Relaxed structures: Ti3MoRuCo

One point defect at a time was put into Ti3MoRuCo: Ti vacancy (next to 4 Co, 4 Ru and 6 Ti); Ru vacancy; Co-on-Ru antisite. The perfect cell has 24 atoms. Its lattice was held, and the atoms relaxed.

Ti3MoRuCo (P4mm), relaxed in r2SCAN+rVV10:
{"group": "P4mm", "cell": {"a": 3.054, "c": 9.162}, "sites": [["Co", "1b", 0.5, 0.5, 0.8277], ["Mo", "1b", 0.5, 0.5, 0.1619], ["Ru", "1b", 0.5, 0.5, 0.5102], ["Ti", "1a", 0, 0, 0.3371], ["Ti", "1a", 0, 0, 0.6718], ["Ti", "1a", 0, 0, 0.9913]]}

A neutral Ti vacancy (next to 4 Co, 4 Ru and 6 Ti) in Ti3MoRuCo (P4mm), 24-atom cell, spin-polarized, relaxed in r2SCAN:
{"group": "I4mm", "cell": {"a": 6.125, "c": 18.375}, "sites": [["Co", "8c", 0.2438, 0.2438, 0.5853], ["Mo", "8c", 0.2479, 0.2479, 0.9185], ["Ru", "8c", 0.2497, 0.2497, 0.2451], ["Ti", "2a", 0, 0, 0.0172], ["Ti", "2a", 0, 0, 0.3251], ["Ti", "2a", 0, 0, 0.5045], ["Ti", "2a", 0, 0, 0.6656], ["Ti", "2a", 0, 0, 0.8274], ["Ti", "4b", 0, 0.5, 0.0053], ["Ti", "4b", 0, 0.5, 0.1653], ["Ti", "4b", 0, 0.5, 0.3298]]}

A neutral Ti vacancy (next to 4 Co, 4 Ru and 6 Ti) in Ti3MoRuCo (P4mm), 24-atom cell, spin-polarized, relaxed in PBEsol:
{"group": "I4mm", "cell": {"a": 6.086, "c": 18.207}, "sites": [["Co", "8c", 0.2429, 0.2429, 0.5853], ["Mo", "8c", 0.2474, 0.2474, 0.9188], ["Ru", "8c", 0.2491, 0.2491, 0.2445], ["Ti", "2a", 0, 0, 0.0203], ["Ti", "2a", 0, 0, 0.3258], ["Ti", "2a", 0, 0, 0.5037], ["Ti", "2a", 0, 0, 0.6643], ["Ti", "2a", 0, 0, 0.8277], ["Ti", "4b", 0, 0.5, 0.0055], ["Ti", "4b", 0, 0.5, 0.1648], ["Ti", "4b", 0, 0.5, 0.3298]]}

A neutral Ti vacancy (next to 4 Co, 4 Ru and 6 Ti) in Ti3MoRuCo (P4mm), 24-atom cell, spin-polarized, relaxed in r2SCAN+rVV10:
{"group": "I4mm", "cell": {"a": 6.109, "c": 18.324}, "sites": [["Co", "8c", 0.2441, 0.2441, 0.5854], ["Mo", "8c", 0.2478, 0.2478, 0.9185], ["Ru", "8c", 0.2494, 0.2494, 0.2449], ["Ti", "2a", 0, 0, 0.0176], ["Ti", "2a", 0, 0, 0.3251], ["Ti", "2a", 0, 0, 0.5045], ["Ti", "2a", 0, 0, 0.6655], ["Ti", "2a", 0, 0, 0.8274], ["Ti", "4b", 0, 0.5, 0.0054], ["Ti", "4b", 0, 0.5, 0.1652], ["Ti", "4b", 0, 0.5, 0.3297]]}

A neutral Ru vacancy in Ti3MoRuCo (P4mm), 24-atom cell, spin-polarized, relaxed in r2SCAN:
{"group": "I4mm", "cell": {"a": 6.125, "c": 18.375}, "sites": [["Co", "2a", 0, 0, 0.3352], ["Co", "2a", 0, 0, 0.838], ["Co", "4b", 0, 0.5, 0.3359], ["Mo", "2a", 0, 0, 0.1681], ["Mo", "2a", 0, 0, 0.6709], ["Mo", "4b", 0, 0.5, 0.1667], ["Ru", "2a", 0, 0, 0.9951], ["Ru", "4b", 0, 0.5, 0.4947], ["Ti", "8c", 0.247, 0.247, 0.4156], ["Ti", "8c", 0.2496, 0.2496, 0.2538], ["Ti", "8c", 0.2498, 0.2498, 0.5814]]}

A neutral Ru vacancy in Ti3MoRuCo (P4mm), 24-atom cell, spin-polarized, relaxed in PBEsol:
{"group": "I4mm", "cell": {"a": 6.086, "c": 18.207}, "sites": [["Co", "2a", 0, 0, 0.3361], ["Co", "2a", 0, 0, 0.8387], ["Co", "4b", 0, 0.5, 0.3356], ["Mo", "2a", 0, 0, 0.1685], ["Mo", "2a", 0, 0, 0.6712], ["Mo", "4b", 0, 0.5, 0.1672], ["Ru", "2a", 0, 0, 0.9951], ["Ru", "4b", 0, 0.5, 0.4945], ["Ti", "8c", 0.2459, 0.2459, 0.4149], ["Ti", "8c", 0.2493, 0.2493, 0.5812], ["Ti", "8c", 0.2497, 0.2497, 0.2541]]}

A neutral Ru vacancy in Ti3MoRuCo (P4mm), 24-atom cell, spin-polarized, relaxed in r2SCAN+rVV10:
{"group": "I4mm", "cell": {"a": 6.109, "c": 18.324}, "sites": [["Co", "2a", 0, 0, 0.3352], ["Co", "2a", 0, 0, 0.838], ["Co", "4b", 0, 0.5, 0.3359], ["Mo", "2a", 0, 0, 0.1681], ["Mo", "2a", 0, 0, 0.6709], ["Mo", "4b", 0, 0.5, 0.1667], ["Ru", "2a", 0, 0, 0.9951], ["Ru", "4b", 0, 0.5, 0.4947], ["Ti", "8c", 0.2467, 0.2467, 0.4156], ["Ti", "8c", 0.2495, 0.2495, 0.5812], ["Ti", "8c", 0.2497, 0.2497, 0.2539]]}

A neutral Co-on-Ru antisite in Ti3MoRuCo (P4mm), 24-atom cell, relaxed in r2SCAN:
{"group": "I4mm", "cell": {"a": 6.125, "c": 18.375}, "sites": [["Co", "2a", 0, 0, 0.3387], ["Co", "2a", 0, 0, 0.4939], ["Co", "2a", 0, 0, 0.8365], ["Co", "4b", 0, 0.5, 0.3365], ["Mo", "2a", 0, 0, 0.1688], ["Mo", "2a", 0, 0, 0.6678], ["Mo", "4b", 0, 0.5, 0.1688], ["Ru", "2a", 0, 0, 0.9947], ["Ru", "4b", 0, 0.5, 0.4948], ["Ti", "8c", 0.2489, 0.2489, 0.4144], ["Ti", "8c", 0.2495, 0.2495, 0.7539], ["Ti", "8c", 0.2499, 0.2499, 0.5815]]}

A neutral Co-on-Ru antisite in Ti3MoRuCo (P4mm), 24-atom cell, relaxed in PBEsol:
{"group": "I4mm", "cell": {"a": 6.086, "c": 18.207}, "sites": [["Co", "2a", 0, 0, 0.3384], ["Co", "2a", 0, 0, 0.4941], ["Co", "2a", 0, 0, 0.8363], ["Co", "4b", 0, 0.5, 0.3363], ["Mo", "2a", 0, 0, 0.1689], ["Mo", "2a", 0, 0, 0.6679], ["Mo", "4b", 0, 0.5, 0.1688], ["Ru", "2a", 0, 0, 0.995], ["Ru", "4b", 0, 0.5, 0.4951], ["Ti", "8c", 0.2487, 0.2487, 0.4142], ["Ti", "8c", 0.2495, 0.2495, 0.7541], ["Ti", "8c", 0.2497, 0.2497, 0.5815]]}

A neutral Co-on-Ru antisite in Ti3MoRuCo (P4mm), 24-atom cell, relaxed in r2SCAN+rVV10:
{"group": "I4mm", "cell": {"a": 6.109, "c": 18.324}, "sites": [["Co", "2a", 0, 0, 0.3386], ["Co", "2a", 0, 0, 0.4939], ["Co", "2a", 0, 0, 0.8364], ["Co", "4b", 0, 0.5, 0.3364], ["Mo", "2a", 0, 0, 0.1688], ["Mo", "2a", 0, 0, 0.6678], ["Mo", "4b", 0, 0.5, 0.1688], ["Ru", "2a", 0, 0, 0.9948], ["Ru", "4b", 0, 0.5, 0.4949], ["Ti", "8c", 0.2489, 0.2489, 0.4143], ["Ti", "8c", 0.2495, 0.2495, 0.754], ["Ti", "8c", 0.2499, 0.2499, 0.5815]]}
